Relaxed structures: CdSn4Se5

Hydrostatic pressure was applied to CdSn4Se5. The atoms and the lattice relaxed at each pressure.

CdSn4Se5 (I4/m), relaxed in N12 (VASP):
{"group": "I4/m", "cell": {"a": 9.363, "c": 5.955}, "sites": [["Cd", "2a", 0, 0, 0], ["Se", "2b", 0, 0, 0.5], ["Se", "8h", 0.0973, 0.2867, 0], ["Sn", "8h", 0.1063, 0.2951, 0.5]]}

CdSn4Se5 (I4/m), relaxed in LAK (VASP):
{"group": "I4/m", "cell": {"a": 9.789, "c": 6.171}, "sites": [["Cd", "2a", 0, 0, 0], ["Se", "2b", 0, 0, 0.5], ["Se", "8h", 0.1079, 0.2723, 0], ["Sn", "8h", 0.1152, 0.2875, 0.5]]}

CdSn4Se5 (I4/m), at 1.5 GPa, relaxed in r2SCAN (VASP):
{"group": "I4/m", "cell": {"a": 9.34, "c": 5.938}, "sites": [["Cd", "2a", 0, 0, 0], ["Se", "2b", 0, 0, 0.5], ["Se", "8h", 0.0973, 0.288, 0], ["Sn", "8h", 0.1039, 0.2967, 0.5]]}

CdSn4Se5 (I4/m), at 1.5 GPa, relaxed in PBEsol (Quantum ESPRESSO):
{"group": "I4/m", "cell": {"a": 9.221, "c": 5.858}, "sites": [["Cd", "2a", 0, 0, 0], ["Se", "2b", 0, 0, 0.5], ["Se", "8h", 0.096, 0.29, 0], ["Sn", "8h", 0.1013, 0.2977, 0.5]]}

CdSn4Se5 (I4/m), at 1.5 GPa, relaxed in N12 (VASP):
{"group": "I4/m", "cell": {"a": 9.273, "c": 5.895}, "sites": [["Cd", "2a", 0, 0, 0], ["Se", "2b", 0, 0, 0.5], ["Se", "8h", 0.0968, 0.2881, 0], ["Sn", "8h", 0.1043, 0.2962, 0.5]]}

CdSn4Se5 (I4/m), at 1.5 GPa, relaxed in LAK (VASP):
{"group": "I4/m", "cell": {"a": 9.626, "c": 6.095}, "sites": [["Cd", "2a", 0, 0, 0], ["Se", "2b", 0, 0, 0.5], ["Se", "8h", 0.1045, 0.2775, 0], ["Sn", "8h", 0.1126, 0.291, 0.5]]}

CdSn4Se5 (I4/m), at 3 GPa, relaxed in r2SCAN (VASP):
{"group": "I4/m", "cell": {"a": 9.266, "c": 5.888}, "sites": [["Cd", "2a", 0, 0, 0], ["Se", "2b", 0, 0, 0.5], ["Se", "8h", 0.0969, 0.289, 0], ["Sn", "8h", 0.1027, 0.2972, 0.5]]}

CdSn4Se5 (I4/m), at 3 GPa, relaxed in PBEsol (Quantum ESPRESSO):
{"group": "I4/m", "cell": {"a": 9.155, "c": 5.813}, "sites": [["Cd", "2a", 0, 0, 0], ["Se", "2b", 0, 0, 0.5], ["Se", "8h", 0.0959, 0.2904, 0], ["Sn", "8h", 0.1008, 0.2979, 0.5]]}

CdSn4Se5 (I4/m), at 3 GPa, relaxed in N12 (VASP):
{"group": "I4/m", "cell": {"a": 9.195, "c": 5.843}, "sites": [["Cd", "2a", 0, 0, 0], ["Se", "2b", 0, 0, 0.5], ["Se", "8h", 0.0964, 0.2891, 0], ["Sn", "8h", 0.103, 0.2968, 0.5]]}

CdSn4Se5 (I4/m), at 3 GPa, relaxed in LAK (VASP):
{"group": "I4/m", "cell": {"a": 9.506, "c": 6.031}, "sites": [["Cd", "2a", 0, 0, 0], ["Se", "2b", 0, 0, 0.5], ["Se", "8h", 0.1021, 0.2811, 0], ["Sn", "8h", 0.1101, 0.2933, 0.5]]}

CdSn4Se5 (I4/m), at 4.5 GPa, relaxed in r2SCAN (VASP):
{"group": "I4/m", "cell": {"a": 9.2, "c": 5.844}, "sites": [["Cd", "2a", 0, 0, 0], ["Se", "2b", 0, 0, 0.5], ["Se", "8h", 0.0966, 0.2898, 0], ["Sn", "8h", 0.102, 0.2975, 0.5]]}

CdSn4Se5 (I4/m), at 4.5 GPa, relaxed in PBEsol (Quantum ESPRESSO):
{"group": "I4/m", "cell": {"a": 9.093, "c": 5.772}, "sites": [["Cd", "2a", 0, 0, 0], ["Se", "2b", 0, 0, 0.5], ["Se", "8h", 0.0958, 0.2908, 0], ["Sn", "8h", 0.1005, 0.298, 0.5]]}

CdSn4Se5 (I4/m), at 4.5 GPa, relaxed in N12 (VASP):
{"group": "I4/m", "cell": {"a": 9.126, "c": 5.797}, "sites": [["Cd", "2a", 0, 0, 0], ["Se", "2b", 0, 0, 0.5], ["Se", "8h", 0.0962, 0.2898, 0], ["Sn", "8h", 0.1022, 0.2972, 0.5]]}

CdSn4Se5 (I4/m), at 4.5 GPa, relaxed in LAK (VASP):
{"group": "I4/m", "cell": {"a": 9.407, "c": 5.974}, "sites": [["Cd", "2a", 0, 0, 0], ["Se", "2b", 0, 0, 0.5], ["Se", "8h", 0.1002, 0.2843, 0], ["Sn", "8h", 0.1077, 0.295, 0.5]]}
